Relaxed structures: Si3C

The amount of B in Si3C was varied, by putting it in place of one Si atom (site 1 of 3) in cells of 72, 40 and 16 atoms. In each cell the atoms and the lattice relaxed.

Si3C (Imm2), relaxed in r2SCAN+D3(BJ)-ATM:
{"group": "Imm2", "cell": {"a": 3.385, "b": 11.522, "c": 6.043}, "sites": [["C", "4d", 0, 0.3463, 0.6664], ["Si", "4d", 0, 0.1027, 0.303], ["Si", "4d", 0, 0.1795, 0.6628], ["Si", "4d", 0, 0.3986, 0.3678]]}

B substituting for Si (site 1 of 3) in Si3C (Imm2), 1.85% B, relaxed in r2SCAN:
72
Lattice="-10.0984 0 0 0 -0.003 11.5265 5.0492 9.0729 -5.7656" pbc="T T T"
B 3.366 8.086 -5.113
C 3.366 8.063 -3.383
C -3.361 8.072 -3.227
C -0.005 8.072 -3.227
Si -5.071 7.263 -2.672
Si 1.705 7.263 -2.672
Si -1.683 7.245 -2.632
Si -8.411 1.177 -0.252
Si -5.053 1.177 -0.252
Si -6.732 3.821 -0.264
Si -3.353 3.764 -0.266
Si -0.013 3.764 -0.266
Si -5.054 7.236 -0.289
Si -1.683 7.233 -0.261
Si 1.687 7.236 -0.289
Si -1.683 0.953 -0.193
C -6.732 2.021 0.336
C -3.351 1.958 0.332
C -0.015 1.958 0.332
C -3.373 8.061 0.331
C 0.006 8.061 0.331
C 3.366 8.066 0.312
Si -1.683 5.049 0.625
Si -5.033 5.061 0.63
Si 1.667 5.061 0.63
Si -3.363 2.036 2.248
Si -0.003 2.036 2.248
Si 3.366 8.09 2.222
Si -6.732 2.052 2.255
Si -3.381 8.083 2.258
Si 0.015 8.083 2.258
C -1.683 5.039 2.545
C -5.049 5.062 2.557
C 1.683 5.062 2.557
Si -1.683 0.751 3.107
Si -6.732 4.227 3.141
Si -3.371 4.219 3.14
Si 0.005 4.219 3.14
Si -1.683 6.84 3.149
Si -8.414 0.793 3.158
Si -5.05 0.793 3.158
Si -5.074 6.861 3.203
Si 1.708 6.861 3.203
Si -8.415 0.792 5.494
Si -5.05 0.792 5.494
Si -1.683 0.796 5.455
Si -6.732 4.24 5.512
Si -3.392 4.252 5.511
Si 0.026 4.252 5.511
Si -1.683 6.839 5.484
Si -5.233 6.974 5.568
Si 1.867 6.974 5.568
C -1.683 5.042 6.098
C -5.077 5.108 6.094
C 1.711 5.108 6.094
Si -6.732 2.054 6.392
Si -3.366 2.054 6.39
Si 0 2.054 6.39
Si -3.388 8.073 6.373
Si 0.022 8.073 6.373
Si -5.05 5.075 8.013
Si -1.683 5.064 8.018
Si 1.684 5.075 8.013
C -6.732 2.023 8.312
C -3.358 2.006 8.316
C -0.008 2.006 8.316
Si -1.683 1.15 8.936
Si -8.414 1.187 8.903
Si -5.05 1.187 8.903
Si -6.732 3.823 8.926
Si -3.367 3.807 8.921
Si 0.001 3.807 8.921

B substituting for Si (site 1 of 3) in Si3C (Imm2), 1.85% B, relaxed in PBEsol:
72
Lattice="-10.023 0 0 0 -0.0029 11.5114 5.0115 9.0758 -5.758" pbc="T T T"
B 3.341 8.098 -5.085
C 3.341 8.065 -3.389
C -3.336 8.074 -3.221
C -0.005 8.074 -3.221
Si -5.034 7.269 -2.671
Si 1.693 7.269 -2.671
Si -1.671 7.25 -2.63
Si -8.348 1.177 -0.253
Si -5.016 1.177 -0.253
Si -6.682 3.817 -0.265
Si -3.326 3.751 -0.267
Si -0.015 3.751 -0.267
Si -5.016 7.24 -0.292
Si -1.67 7.237 -0.262
Si 1.675 7.24 -0.292
Si -1.67 0.943 -0.186
C -3.32 1.949 0.327
C -0.021 1.949 0.327
C -6.682 2.02 0.33
C -3.348 8.06 0.325
C 0.007 8.06 0.325
C 3.341 8.066 0.307
Si -4.991 5.07 0.639
Si -1.671 5.06 0.633
Si 1.65 5.07 0.639
Si -3.337 2.047 2.237
Si -0.004 2.047 2.237
Si -6.682 2.064 2.242
Si -3.36 8.094 2.244
Si 0.019 8.094 2.244
Si 3.341 8.103 2.209
C -1.67 5.037 2.546
C -5.011 5.064 2.558
C 1.67 5.064 2.558
Si -1.67 0.741 3.106
Si -6.682 4.232 3.136
Si -3.346 4.222 3.137
Si 0.005 4.222 3.137
Si -1.671 6.834 3.146
Si -8.351 0.787 3.156
Si -5.013 0.787 3.156
Si -5.039 6.855 3.209
Si 1.698 6.855 3.209
Si -1.671 0.789 5.443
Si -8.352 0.785 5.484
Si -5.012 0.785 5.484
Si -6.682 4.244 5.503
Si -3.369 4.257 5.505
Si 0.028 4.257 5.505
Si -1.671 6.829 5.472
Si -5.206 6.972 5.563
Si 1.865 6.972 5.563
C -1.67 5.037 6.085
C -5.04 5.113 6.08
C 1.699 5.113 6.08
Si -6.682 2.066 6.392
Si -3.341 2.065 6.392
Si 0 2.065 6.392
Si -3.361 8.081 6.37
Si 0.02 8.081 6.37
Si -5.01 5.085 7.994
Si -1.671 5.075 7.997
Si 1.669 5.085 7.994
C -6.682 2.021 8.305
C -3.33 2.003 8.311
C -0.011 2.003 8.311
Si -8.352 1.19 8.891
Si -5.012 1.19 8.891
Si -1.671 1.151 8.931
Si -6.682 3.817 8.917
Si -3.342 3.801 8.913
Si 0.001 3.801 8.913

B substituting for Si (site 1 of 3) in Si3C (Imm2), 1.85% B, relaxed in r2SCAN+D3(BJ)-ATM:
72
Lattice="-10.0616 0 0 0 -0.0029 11.4962 5.0308 9.0485 -5.7504" pbc="T T T"
B 3.354 8.067 -5.099
C 3.354 8.041 -3.373
C -3.349 8.05 -3.218
C -0.005 8.05 -3.218
Si -5.053 7.243 -2.664
Si 1.699 7.243 -2.664
Si -1.677 7.225 -2.625
Si -8.38 1.173 -0.252
Si -5.035 1.173 -0.252
Si -6.708 3.811 -0.265
Si -3.341 3.753 -0.267
Si -0.013 3.753 -0.267
Si -5.035 7.216 -0.289
Si -1.677 7.213 -0.261
Si 1.681 7.216 -0.289
Si -1.677 0.949 -0.193
C -6.708 2.014 0.334
C -3.338 1.951 0.33
C -0.016 1.951 0.33
C -3.36 8.038 0.33
C 0.006 8.038 0.33
C 3.354 8.044 0.31
Si -5.014 5.048 0.629
Si -1.677 5.037 0.624
Si 1.66 5.048 0.629
Si -6.708 2.048 2.248
Si -3.35 2.032 2.242
Si -0.004 2.032 2.242
Si 3.354 8.07 2.215
Si -3.369 8.063 2.252
Si 0.015 8.063 2.252
C -1.677 5.025 2.54
C -5.031 5.048 2.551
C 1.677 5.048 2.551
Si -1.677 0.749 3.101
Si -6.708 4.215 3.133
Si -3.359 4.207 3.133
Si 0.005 4.207 3.133
Si -1.677 6.822 3.142
Si -8.384 0.791 3.151
Si -5.032 0.791 3.151
Si -5.055 6.843 3.197
Si 1.702 6.843 3.197
Si -1.677 0.795 5.439
Si -8.384 0.79 5.478
Si -5.031 0.79 5.478
Si -6.708 4.227 5.496
Si -3.38 4.24 5.496
Si 0.026 4.24 5.496
Si -1.677 6.82 5.469
Si -5.215 6.956 5.552
Si 1.861 6.956 5.552
C -1.677 5.027 6.081
C -5.058 5.094 6.077
C 1.705 5.094 6.077
Si -6.708 2.05 6.376
Si -3.354 2.05 6.374
Si 0 2.05 6.374
Si -3.376 8.053 6.356
Si 0.022 8.053 6.356
Si -5.031 5.063 7.992
Si -1.677 5.052 7.996
Si 1.677 5.063 7.992
C -6.708 2.017 8.291
C -3.345 1.999 8.295
C -0.009 1.999 8.295
Si -1.677 1.146 8.914
Si -8.384 1.183 8.881
Si -5.032 1.183 8.881
Si -6.708 3.813 8.904
Si -3.355 3.797 8.899
Si 0.001 3.797 8.899

B substituting for Si (site 1 of 3) in Si3C (Imm2), 3.33% B, relaxed in r2SCAN:
40
Lattice="5.0144 -3.0154 -5.7515 -5.0137 3.02 -5.7533 6.6854 6.0353 -0.0028" pbc="T T T"
B 5.015 5.064 -10.85
Si 0 2.039 -9.259
Si 3.349 2.063 -9.257
C 5.013 5.036 -9.134
C 1.681 -1.005 -8.966
Si 3.359 4.245 -8.415
Si 6.658 4.229 -8.417
Si 5.011 6.786 -8.403
Si 1.682 0.783 -8.344
Si 5.014 0.784 -8.343
Si 4.993 6.818 -6.066
Si 1.691 0.735 -6.011
Si 5.01 0.745 -6.015
Si 0.013 4.22 -6.004
Si 3.321 4.249 -6.038
Si 6.663 4.187 -6.039
Si 1.49 6.962 -5.951
Si 8.546 0.919 -5.948
Si 10.027 3.971 -5.947
C 5 -1.056 -5.416
C 5.004 5.032 -5.439
C 8.358 4.964 -5.421
C -1.63 5.098 -5.419
C 1.656 5.101 -5.421
Si -3.358 2.049 -5.139
Si -0.001 2.026 -5.131
Si 6.703 2.02 -5.139
Si 3.343 2.06 -5.126
Si 1.659 -0.985 -3.503
Si 1.68 5.066 -3.501
Si 5.012 5.068 -3.537
C -0.009 2.006 -3.207
C 3.348 2.038 -3.204
C 6.679 2.043 -3.213
Si -1.676 1.156 -2.586
Si 1.68 1.193 -2.617
Si 5.02 1.195 -2.621
Si 3.365 3.829 -2.552
Si 6.658 3.828 -2.552
Si 1.706 1.216 -0.248

B substituting for Si (site 1 of 3) in Si3C (Imm2), 3.33% B, relaxed in PBEsol:
40
Lattice="4.9713 -3.0181 -5.7454 -4.9703 3.0224 -5.7468 6.6279 6.0406 -0.0029" pbc="T T T"
B 4.97 5.078 -10.819
Si 0 2.054 -9.259
Si 3.317 2.075 -9.255
C 4.971 5.04 -9.134
C 1.668 -1.007 -8.952
Si 6.601 4.236 -8.411
Si 3.331 4.254 -8.409
Si 4.967 6.781 -8.391
Si 1.665 0.776 -8.328
Si 4.972 0.777 -8.331
Si 4.951 6.815 -6.065
Si 1.682 0.723 -6.003
Si 4.964 0.731 -6.011
Si 0.015 4.223 -5.998
Si 6.606 4.187 -6.036
Si 3.291 4.259 -6.035
Si 8.485 0.912 -5.941
Si 9.94 3.964 -5.935
Si 1.466 6.966 -5.943
C 4.949 -1.068 -5.416
C 4.964 5.033 -5.438
C 8.291 4.958 -5.421
C -1.615 5.103 -5.418
C 1.643 5.11 -5.422
Si 0.002 2.034 -5.116
Si 6.643 2.024 -5.127
Si -3.326 2.058 -5.126
Si 3.317 2.076 -5.114
Si 1.641 -0.976 -3.508
Si 1.671 5.079 -3.507
Si 4.969 5.085 -3.543
C -0.011 2.005 -3.199
C 3.319 2.041 -3.197
C 6.621 2.047 -3.208
Si -1.663 1.159 -2.577
Si 1.664 1.197 -2.615
Si 4.976 1.2 -2.619
Si 3.341 3.823 -2.54
Si 6.598 3.824 -2.539
Si 1.692 1.219 -0.248

B substituting for Si (site 1 of 3) in Si3C (Imm2), 3.33% B, relaxed in r2SCAN+D3(BJ)-ATM:
40
Lattice="4.9965 -3.0075 -5.7363 -4.996 3.0116 -5.7381 6.6617 6.0189 -0.0025" pbc="T T T"
B 4.996 5.052 -10.82
Si -0.001 2.034 -9.235
Si 3.338 2.058 -9.232
C 4.995 5.021 -9.109
C 1.675 -1.003 -8.941
Si 3.347 4.232 -8.392
Si 6.634 4.217 -8.393
Si 4.991 6.767 -8.379
Si 1.675 0.781 -8.321
Si 4.997 0.782 -8.32
Si 4.975 6.8 -6.051
Si 1.686 0.733 -5.997
Si 4.993 0.742 -6.001
Si 0.013 4.207 -5.988
Si 3.308 4.237 -6.022
Si 6.639 4.174 -6.024
Si 8.517 0.916 -5.933
Si 9.991 3.958 -5.932
Si 1.484 6.944 -5.935
C 4.98 -1.055 -5.403
C 8.329 4.949 -5.408
C 4.987 5.018 -5.425
C -1.625 5.083 -5.406
C 1.65 5.087 -5.408
Si -3.346 2.044 -5.125
Si 0 2.021 -5.117
Si 6.679 2.015 -5.125
Si 3.333 2.056 -5.113
Si 1.652 -0.981 -3.494
Si 1.676 5.054 -3.492
Si 4.994 5.056 -3.528
C -0.009 2 -3.198
C 3.336 2.032 -3.194
C 6.655 2.036 -3.204
Si -1.67 1.152 -2.578
Si 1.673 1.189 -2.609
Si 5.002 1.191 -2.613
Si 3.354 3.818 -2.544
Si 6.634 3.817 -2.543
Si 1.7 1.212 -0.248

B substituting for Si (site 1 of 3) in Si3C (Imm2), 8.33% B, relaxed in r2SCAN:
16
Lattice="6.5191 0.0006 0.0028 -1.6269 3.0008 5.7217 1.6321 -3.0051 5.7254" pbc="T T T"
C 4.896 -0.987 2.371
C 1.623 -0.97 2.528
Si 4.872 0.737 3.15
Si 1.647 0.784 3.209
Si 3.269 -1.845 5.447
Si 6.516 -1.986 5.514
Si 1.793 0.844 5.536
Si 4.735 0.838 5.497
C 4.884 -0.995 6.045
C 1.644 -1.003 6.054
Si -0.005 2.02 6.339
B 3.27 2.051 6.389
Si 4.894 -0.944 7.927
Si 1.631 -0.96 7.953
Si 1.652 1.2 8.801
Si 4.873 1.183 8.841

B substituting for Si (site 1 of 3) in Si3C (Imm2), 8.33% B, relaxed in PBEsol:
16
Lattice="6.4724 0.001 0.0029 -1.615 2.9992 5.7177 1.6202 -3.0036 5.7214" pbc="T T T"
C 4.862 -0.984 2.36
C 1.609 -0.964 2.532
Si 4.834 0.73 3.154
Si 1.638 0.786 3.216
Si 3.247 -1.85 5.437
Si 6.47 -1.993 5.514
Si 1.792 0.841 5.539
Si 4.69 0.832 5.495
C 1.63 -1.007 6.038
C 4.852 -0.999 6.033
Si -0.007 2.018 6.343
B 3.249 2.057 6.398
Si 1.616 -0.952 7.935
Si 4.861 -0.932 7.912
Si 1.642 1.204 8.79
Si 4.836 1.188 8.839

B substituting for Si (site 1 of 3) in Si3C (Imm2), 8.33% B, relaxed in r2SCAN+D3(BJ)-ATM:
16
Lattice="6.4964 0.0006 0.0029 -1.6212 2.9932 5.7075 1.6264 -2.9969 5.7109" pbc="T T T"
C 4.879 -0.984 2.366
C 1.617 -0.967 2.523
Si 4.855 0.735 3.144
Si 1.641 0.784 3.202
Si 3.258 -1.841 5.432
Si 6.494 -1.981 5.5
Si 1.788 0.843 5.521
Si 4.718 0.836 5.482
C 1.637 -1.001 6.036
C 4.868 -0.992 6.028
Si -0.005 2.015 6.324
B 3.259 2.048 6.373
Si 1.624 -0.955 7.932
Si 4.877 -0.94 7.907
Si 1.647 1.197 8.779
Si 4.856 1.18 8.821
